Relaxed structures: Mn2IrCo2PdAl2

The Al and Mn atoms of Mn2IrCo2PdAl2 were arranged in different patterns on the sites that they share. All patterns used one cell of 16 atoms with 8 of these sites, and the atoms and the lattice relaxed.

Mn2IrCo2PdAl2 (P-4m2), spin-polarized, relaxed in PBEsol (VASP):
{"group": "P-4m2", "cell": {"a": 4.156, "c": 5.836}, "sites": [["Al", "2g", 0, 0.5, 0.2495], ["Co", "1a", 0, 0, 0], ["Co", "1c", 0.5, 0.5, 0.5], ["Ir", "1b", 0.5, 0.5, 0], ["Mn", "2g", 0, 0.5, 0.754], ["Pd", "1d", 0, 0, 0.5]]}

Mn2IrCo2PdAl2 (Pmmm), spin-polarized, relaxed in PBEsol (VASP):
{"group": "Pmmm", "cell": {"a": 4.125, "b": 4.132, "c": 5.919}, "sites": [["Al", "2r", 0, 0.5, 0.248], ["Co", "1a", 0, 0, 0], ["Co", "1h", 0.5, 0.5, 0.5], ["Ir", "1f", 0.5, 0.5, 0], ["Mn", "2s", 0.5, 0, 0.2451], ["Pd", "1c", 0, 0, 0.5]]}

Mn2IrCo2PdAl2 (P4mm), spin-polarized, relaxed in PBEsol (VASP):
{"group": "P4mm", "cell": {"a": 4.179, "c": 5.803}, "sites": [["Al", "2c", 0, 0.5, 0.7519], ["Co", "1a", 0, 0, 0.497], ["Co", "1b", 0.5, 0.5, 0.0035], ["Ir", "1a", 0, 0, 0.9962], ["Mn", "2c", 0, 0.5, 0.2467], ["Pd", "1b", 0.5, 0.5, 0.5062]]}
